Tetragonal EuNi4P2 from first principles

The starting structure is that of YNi4P2 (P42/mnm), with Y replaced by Eu.

VASP relaxed the atoms and the lattice in PBE+U, with PBE PAW potentials (P, Ni_pv, Eu), a 520 eV cutoff, Gaussian smearing of 0.1 eV, U = 6 eV on Eu f and 4×4×8 k-points along the computed cell's own vectors. The spins are collinear and spin–orbit coupling is left out, so no moment has an orbital part. An atom's moment is the part within a sphere round it, so the atoms' moments needn't add up to the cell's. In a test, a search of spin orders like the one below ended with antiparallel spins for three in four known antiferromagnets, and with parallel ones for seven in eight ferromagnets.

Computing times, on virtual CPUs of a shared Intel Xeon server
Method | k-points | Work | Runs | Total CPU time
PBE+U (VASP) | 4×4×8 | 1 cell of 14 atoms, relaxed | 7 | 29 h
A total includes any relaxation, mostly from another method's geometry, and further runs for band edges, spin states, other properties or references, whose cells and meshes can differ.

The PBE+U formation energy is against the pure elements, each relaxed by the same method, and has no fitted corrections. In a test on known compounds, such values lay typically 0.05 eV per atom from measured enthalpies, and over 0.18 in one case of ten. It doesn't show whether the crystal is stable against other compounds.

The crystal is tetragonal, P42/mnm (No. 136), with a = 7.274 Å, c = 3.561 Å. These and the sites are of the conventional cell, and the computed one has 14 atoms.

Element | Site | Position | Spin moment in PBE+U (μB)
P | 4f | 0.2229, 0.2229, 0 | −0.02
Ni | 8i | 0.0853, 0.6609, 0 | 0.01
Eu | 2b | 0, 0, 1/2 | 6.62

Net spin moment of the 14-atom cell: PBE+U gives 13.95 μB
Formation energy: PBE+U gives −0.631 eV/atom
Volume: PBE+U gives 13.46 Å³ per atom

In PBE+U the state given has parallel spins, and no gap or one of under 0.1 eV. Its spins started with sizes of 1.5 μB on Ni and 7 μB on Eu. The crystal was first relaxed from a start with the spin of Eu opposed to those of the 3d metals, and two other patterns of signs were then tried at that geometry. The first state is the one given. The nearest other had antiparallel spins that cancel, and lay within 1 meV per atom of Eu of it, above or below. So small a difference leaves the true order open. The relaxation kept the symmetry of the atoms and their starting spins. Any distortions of under 0.02 Å were then averaged out.